Relaxed structures: Co5CuAl6

In Co5CuAl6, every Al atom was replaced by Ti, Ag or In. Each began in the structure of Co5CuAl6, and the atoms and the lattice relaxed within its symmetry.

Co5CuAl6 (Cmmm), spin-polarized, relaxed in r2SCAN (doubtful):
{"group": "Cmmm", "cell": {"a": 4.021, "b": 12.073, "c": 5.763}, "sites": [["Al", "4l", 0, 0.5, 0.2399], ["Al", "8n", 0, 0.1703, 0.2449], ["Co", "2a", 0, 0, 0], ["Co", "4i", 0, 0.3352, 0], ["Co", "4j", 0, 0.336, 0.5], ["Cu", "2d", 0, 0, 0.5]]}

Co5CuAl6 (Cmmm), spin-polarized, relaxed in HSE06 (doubtful):
{"group": "Cmmm", "cell": {"a": 4.073, "b": 12.245, "c": 5.765}, "sites": [["Al", "4l", 0, 0.5, 0.2378], ["Al", "8n", 0, 0.1728, 0.2442], ["Co", "2a", 0, 0, 0], ["Co", "4i", 0, 0.3355, 0], ["Co", "4j", 0, 0.3374, 0.5], ["Cu", "2d", 0, 0, 0.5]]}

Co5CuAg6 (Cmmm), spin-polarized, unstable to distortion according to a learned potential, relaxed in HSE06:
{"group": "Cmmm", "cell": {"a": 3.948, "b": 11.643, "c": 8.029}, "sites": [["Ag", "4l", 0, 0.5, 0.2633], ["Ag", "8n", 0, 0.1669, 0.2455], ["Co", "2a", 0, 0, 0], ["Co", "4i", 0, 0.3408, 0], ["Co", "4j", 0, 0.3285, 0.5], ["Cu", "2d", 0, 0, 0.5]]}

Co5CuIn6 (Cmmm), spin-polarized, relaxed in r2SCAN (doubtful):
{"group": "Cmmm", "cell": {"a": 4.417, "b": 13.28, "c": 6.312}, "sites": [["Co", "2a", 0, 0, 0], ["Co", "4i", 0, 0.3368, 0], ["Co", "4j", 0, 0.3364, 0.5], ["Cu", "2d", 0, 0, 0.5], ["In", "4l", 0, 0.5, 0.2447], ["In", "8n", 0, 0.1703, 0.2461]]}

Co5CuIn6 (Cmmm), spin-polarized, relaxed in HSE06 (doubtful):
{"group": "Cmmm", "cell": {"a": 4.519, "b": 13.662, "c": 6.362}, "sites": [["Co", "2a", 0, 0, 0], ["Co", "4i", 0, 0.3368, 0], ["Co", "4j", 0, 0.3374, 0.5], ["Cu", "2d", 0, 0, 0.5], ["In", "4l", 0, 0.5, 0.2426], ["In", "8n", 0, 0.1689, 0.2445]]}

Co5CuTi6 (Cmmm), held on the lattice of Co5CuAl6, relaxed in PBEsol:
{"group": "Cmmm", "cell": {"a": 4.041, "b": 12.135, "c": 5.637}, "sites": [["Co", "2a", 0, 0, 0], ["Co", "4i", 0, 0.3348, 0], ["Co", "4j", 0, 0.3325, 0.5], ["Cu", "2d", 0, 0, 0.5], ["Ti", "4l", 0, 0.5, 0.2467], ["Ti", "8n", 0, 0.1684, 0.2477]]}

Co5CuTi6 (Cmmm), held on the lattice of Co5CuAl6, relaxed in HSE06:
{"group": "Cmmm", "cell": {"a": 4.073, "b": 12.244, "c": 5.765}, "sites": [["Co", "2a", 0, 0, 0], ["Co", "4i", 0, 0.3554, 0], ["Co", "4j", 0, 0.3299, 0.5], ["Cu", "2d", 0, 0, 0.5], ["Ti", "4l", 0, 0.5, 0.252], ["Ti", "8n", 0, 0.1704, 0.2386]]}
